Relaxed structures: CdTe

Films of CdTe were cut with (001), (100), (110) or (101) faces. Each has the bulk's composition, and bare surfaces. The in-plane lattice was held at the bulk's, and all atoms relaxed.

The (001) surface of CdTe (P42/mnm), 11.5 Å film, relaxed in r2SCAN:
20
Lattice="7.9731 0 0 0 7.9731 0 0 0 22.2116" pbc="T T F"
Te 2.444 2.444 6.24
Te 5.53 5.53 6.24
Cd 5.115 2.858 6.983
Cd 2.858 5.115 6.983
Cd 1.49 1.49 8.666
Cd 6.483 6.483 8.666
Te 6.556 1.417 8.814
Te 1.417 6.556 8.814
Te 2.509 2.509 11.106
Cd 5.387 2.586 11.106
Cd 2.586 5.387 11.106
Te 5.464 5.464 11.106
Te 6.556 1.417 13.397
Te 1.417 6.556 13.397
Cd 1.49 1.49 13.546
Cd 6.483 6.483 13.546
Cd 5.115 2.858 15.228
Cd 2.858 5.115 15.228
Te 2.444 2.444 15.972
Te 5.53 5.53 15.972

The (001) surface of CdTe (P42/mnm), 11.5 Å film, relaxed in PBEsol:
20
Lattice="7.907 0 0 0 7.907 0 0 0 22.2116" pbc="T T F"
Te 2.428 2.428 6.295
Te 5.479 5.479 6.295
Cd 5.072 2.835 7.053
Cd 2.835 5.072 7.053
Cd 1.485 1.485 8.701
Cd 6.422 6.422 8.701
Te 6.518 1.389 8.845
Te 1.389 6.518 8.845
Te 2.503 2.503 11.106
Cd 5.351 2.556 11.106
Cd 2.556 5.351 11.106
Te 5.404 5.404 11.106
Te 6.518 1.389 13.366
Te 1.389 6.518 13.366
Cd 1.485 1.485 13.51
Cd 6.422 6.422 13.51
Cd 5.072 2.835 15.158
Cd 2.835 5.072 15.158
Te 2.428 2.428 15.917
Te 5.479 5.479 15.917

The (100) surface of CdTe (P42/mnm), 11.9 Å film, relaxed in r2SCAN:
12
Lattice="7.9731 0 0 0 4.6717 0 0 0 22.0927" pbc="T T F"
Te 2.442 2.336 6.447
Cd 5.047 2.336 7.246
Te 6.58 0 7.487
Cd 1.63 0 7.775
Cd 6.634 0 10.348
Te 1.518 0 10.639
Te 5.505 2.336 11.453
Cd 2.648 2.336 11.745
Cd 5.616 2.336 14.318
Te 2.593 2.336 14.605
Cd 1.061 0 14.847
Te 6.428 0 15.645

The (100) surface of CdTe (P42/mnm), 11.9 Å film, relaxed in PBEsol:
12
Lattice="7.907 0 0 0 4.6119 0 0 0 22.0927" pbc="T T F"
Te 2.427 2.306 6.468
Cd 5.014 2.306 7.269
Te 6.546 0 7.524
Cd 1.626 0 7.806
Cd 6.559 0 10.357
Te 1.481 0 10.634
Te 5.434 2.306 11.458
Cd 2.605 2.306 11.736
Cd 5.58 2.306 14.287
Te 2.593 2.306 14.569
Cd 1.061 0 14.824
Te 6.38 0 15.625

The (110) surface of CdTe (P42/mnm), 8.4 Å film, relaxed in r2SCAN:
12
Lattice="4.6717 0 0 0 11.2757 0 0 0 20.2642" pbc="T T F"
Te 2.336 5.638 6.423
Cd 0 0 6.776
Cd 0 5.638 7.861
Te 2.336 0 8.114
Cd 2.336 2.234 10.132
Te 0 3.639 10.132
Te 0 7.636 10.132
Cd 2.336 9.042 10.132
Te 2.336 0 12.15
Cd 0 5.638 12.403
Cd 0 0 13.489
Te 2.336 5.638 13.841

The (110) surface of CdTe (P42/mnm), 8.4 Å film, relaxed in PBEsol:
12
Lattice="4.6119 0 0 0 11.1821 0 0 0 20.2642" pbc="T T F"
Te 2.306 5.591 6.444
Cd 0 0 6.794
Cd 0 5.591 7.902
Te 2.306 0 8.192
Cd 2.306 2.207 10.132
Te 0 3.651 10.132
Te 0 7.531 10.132
Cd 2.306 8.975 10.132
Te 2.306 0 12.072
Cd 0 5.591 12.363
Cd 0 0 13.471
Te 2.306 5.591 13.821

The (101) surface of CdTe (P42/mnm), 11.9 Å film, relaxed in r2SCAN:
24
Lattice="7.9731 0 0 0 9.2409 0 0 0 22.4258" pbc="T T F"
Te 5.297 1.06 6.125
Te 6.663 5.68 6.125
Cd 2.868 1.224 7.388
Cd 1.118 5.845 7.388
Cd 5.827 3.445 7.591
Cd 6.132 8.065 7.591
Te 2.905 3.938 8.286
Te 1.082 8.558 8.286
Te 6.823 3.082 10.236
Te 5.137 7.703 10.236
Cd 1.663 3.593 10.815
Cd 2.324 8.213 10.815
Cd 5.65 0.913 11.611
Cd 6.31 5.534 11.611
Te 2.837 1.424 12.19
Te 1.15 6.044 12.19
Te 6.891 0.568 14.14
Te 5.068 5.189 14.14
Cd 1.841 1.061 14.834
Cd 2.146 5.682 14.834
Cd 6.855 3.282 15.038
Cd 5.105 7.902 15.038
Te 1.31 3.446 16.301
Te 2.677 8.067 16.301

The (101) surface of CdTe (P42/mnm), 11.9 Å film, relaxed in PBEsol:
24
Lattice="7.907 0 0 0 9.1537 0 0 0 22.4258" pbc="T T F"
Te 5.303 1.022 6.16
Te 6.558 5.598 6.16
Cd 2.872 1.055 7.378
Cd 1.081 5.632 7.378
Cd 5.728 3.394 7.636
Cd 6.133 7.971 7.636
Te 2.845 3.745 8.276
Te 1.109 8.322 8.276
Te 6.719 3.112 10.26
Te 5.142 7.688 10.26
Cd 1.613 3.491 10.79
Cd 2.34 8.068 10.79
Cd 5.567 0.972 11.635
Cd 6.294 5.549 11.635
Te 2.765 1.352 12.166
Te 1.188 5.929 12.166
Te 6.798 0.719 14.149
Te 5.062 5.296 14.149
Cd 1.774 1.069 14.79
Cd 2.179 5.646 14.79
Cd 6.826 3.408 15.048
Cd 5.035 7.985 15.048
Te 1.349 3.442 16.265
Te 2.604 8.019 16.265
